Relaxed structures: Ga4SnSb2Te

In Ga4SnSb2Te, a fraction x of the Ga atoms was replaced by Al. Every composition used one cell of 8 atoms with 4 of these sites, and the atoms and the lattice relaxed.

Ga4SnSb2Te (I-42m), relaxed in PBEsol+D3(BJ) (GPAW):
{"group": "I-42m", "cell": {"a": 6.072, "c": 12.196}, "sites": [["Ga", "8i", 0.2414, 0.2414, 0.8738], ["Sb", "4d", 0, 0.5, 0.25], ["Sn", "2a", 0, 0, 0], ["Te", "2b", 0, 0, 0.5]]}

Ga4SnSb2Te (I-42m), relaxed in PBEsol0+SOC (our DFT code):
{"group": "I-42m", "cell": {"a": 6.096, "c": 12.249}, "sites": [["Ga", "8i", 0.2409, 0.2409, 0.8735], ["Sb", "4d", 0, 0.5, 0.25], ["Sn", "2a", 0, 0, 0], ["Te", "2b", 0, 0, 0.5]]}

AlGa3SnSb2Te (Cm), relaxed in PBEsol (our DFT code):
{"group": "Cm", "cell": {"a": 8.694, "b": 8.699, "c": 7.538, "beta": 124.96}, "sites": [["Al", "2a", 0.1256, 0.5, 0.7481], ["Ga", "2a", 0.113, 0, 0.7467], ["Ga", "4b", 0.1305, 0.2388, 0.2532], ["Sb", "4b", 0.0027, 0.249, 0.4997], ["Sn", "2a", 0.4964, 0.5, 0.9971], ["Te", "2a", 0.4987, 0, 0.0024]]}

AlGa3SnSb2Te (Cm), relaxed in PBEsol0+SOC (our DFT code):
{"group": "Cm", "cell": {"a": 8.637, "b": 8.642, "c": 7.491, "beta": 124.99}, "sites": [["Al", "2a", 0.1268, 0.5, 0.7482], ["Ga", "2a", 0.1127, 0, 0.7464], ["Ga", "4b", 0.13, 0.239, 0.2532], ["Sb", "4b", 0.0021, 0.249, 0.4995], ["Sn", "2a", 0.4975, 0.5, 0.998], ["Te", "2a", 0.4988, 0, 0.0021]]}

AlGa3SnSb2Te (Cm), relaxed in HSE06 (VASP):
{"group": "Cm", "cell": {"a": 8.73, "b": 8.734, "c": 7.576, "beta": 124.94}, "sites": [["Al", "2a", 0.1268, 0.5, 0.7484], ["Ga", "2a", 0.1123, 0, 0.7459], ["Ga", "4b", 0.1301, 0.2384, 0.2536], ["Sb", "4b", 0.0024, 0.2497, 0.5], ["Sn", "2a", 0.4965, 0.5, 0.9971], ["Te", "2a", 0.4994, 0, 0.0014]]}

Al2Ga2SnSb2Te (C2), relaxed in PBEsol (our DFT code):
{"group": "C2", "cell": {"a": 13.786, "b": 6.158, "c": 6.16, "beta": 116.14}, "sites": [["Al", "4c", 0.1259, 0.242, 0.3758], ["Ga", "4c", 0.1269, 0.759, 0.8934], ["Sb", "4c", 0.2499, 0.4945, 0.2482], ["Sn", "2a", 0, 0.0043, 0], ["Te", "2b", 0, 0.5046, 0.5]]}

Al2Ga2SnSb2Te (C2), relaxed in PBEsol+D3(BJ) (GPAW):
{"group": "C2", "cell": {"a": 13.639, "b": 6.093, "c": 6.095, "beta": 116.19}, "sites": [["Al", "4c", 0.1259, 0.2422, 0.376], ["Ga", "4c", 0.1266, 0.7586, 0.893], ["Sb", "4c", 0.2499, 0.4942, 0.2484], ["Sn", "2a", 0, 0.0045, 0], ["Te", "2b", 0, 0.5053, 0.5]]}

Al2Ga2SnSb2Te (C2), relaxed in PBEsol0+SOC (our DFT code):
{"group": "C2", "cell": {"a": 13.705, "b": 6.12, "c": 6.122, "beta": 116.19}, "sites": [["Al", "4c", 0.1259, 0.2419, 0.3742], ["Ga", "4c", 0.127, 0.7592, 0.8927], ["Sb", "4c", 0.25, 0.4955, 0.2482], ["Sn", "2a", 0, 0.0027, 0], ["Te", "2b", 0, 0.5041, 0.5]]}

Al2Ga2SnSb2Te (C2), relaxed in HSE06 (VASP):
{"group": "C2", "cell": {"a": 13.848, "b": 6.18, "c": 6.181, "beta": 116.14}, "sites": [["Al", "4c", 0.1258, 0.2418, 0.3743], ["Ga", "4c", 0.1273, 0.7596, 0.8936], ["Sb", "4c", 0.25, 0.4953, 0.2498], ["Sn", "2a", 0, 0.0042, 0], ["Te", "2b", 0, 0.5023, 0.5]]}

Al3GaSnSb2Te (Cm), relaxed in PBEsol (our DFT code):
{"group": "Cm", "cell": {"a": 8.726, "b": 8.722, "c": 7.558, "beta": 124.96}, "sites": [["Al", "2a", 0.1307, 0.5, 0.7481], ["Al", "4b", 0.1299, 0.2447, 0.2522], ["Ga", "2a", 0.1076, 0, 0.7458], ["Sb", "4b", 0.0028, 0.2493, 0.5002], ["Sn", "2a", 0.4996, 0.5, 0.0035], ["Te", "2a", 0.4969, 0, 0.9979]]}

Al3GaSnSb2Te (Cm), relaxed in PBEsol0+SOC (our DFT code):
{"group": "Cm", "cell": {"a": 8.676, "b": 8.669, "c": 7.517, "beta": 124.98}, "sites": [["Al", "2a", 0.1312, 0.5, 0.7483], ["Al", "4b", 0.1294, 0.244, 0.2523], ["Ga", "2a", 0.108, 0, 0.7455], ["Sb", "4b", 0.0025, 0.2492, 0.5004], ["Sn", "2a", 0.4999, 0.5, 0.0026], ["Te", "2a", 0.4972, 0, 0.9981]]}

Al3GaSnSb2Te (Cm), relaxed in HSE06 (VASP):
{"group": "Cm", "cell": {"a": 8.756, "b": 8.747, "c": 7.588, "beta": 124.95}, "sites": [["Al", "2a", 0.1314, 0.5, 0.7485], ["Al", "4b", 0.1296, 0.2442, 0.2524], ["Ga", "2a", 0.1069, 0, 0.7447], ["Sb", "4b", 0.0023, 0.2501, 0.4998], ["Sn", "2a", 0.4996, 0.5, 0.0034], ["Te", "2a", 0.4985, 0, 0.999]]}

Al4SnSb2Te (I-42m), relaxed in PBEsol (our DFT code):
{"group": "I-42m", "cell": {"a": 6.177, "c": 12.399}, "sites": [["Al", "8i", 0.242, 0.242, 0.8738], ["Sb", "4d", 0, 0.5, 0.25], ["Sn", "2a", 0, 0, 0], ["Te", "2b", 0, 0, 0.5]]}

Al4SnSb2Te (I-42m), relaxed in PBEsol+D3(BJ) (GPAW):
{"group": "I-42m", "cell": {"a": 6.113, "c": 12.268}, "sites": [["Al", "8i", 0.2423, 0.2423, 0.8739], ["Sb", "4d", 0, 0.5, 0.25], ["Sn", "2a", 0, 0, 0], ["Te", "2b", 0, 0, 0.5]]}

Al4SnSb2Te (I-42m), relaxed in PBEsol0+SOC (our DFT code):
{"group": "I-42m", "cell": {"a": 6.142, "c": 12.333}, "sites": [["Al", "8i", 0.2418, 0.2418, 0.8738], ["Sb", "4d", 0, 0.5, 0.25], ["Sn", "2a", 0, 0, 0], ["Te", "2b", 0, 0, 0.5]]}

Al4SnSb2Te (I-42m), relaxed in HSE06 (VASP):
{"group": "I-42m", "cell": {"a": 6.192, "c": 12.438}, "sites": [["Al", "8i", 0.2418, 0.2418, 0.8737], ["Sb", "4d", 0, 0.5, 0.25], ["Sn", "2a", 0, 0, 0], ["Te", "2b", 0, 0, 0.5]]}
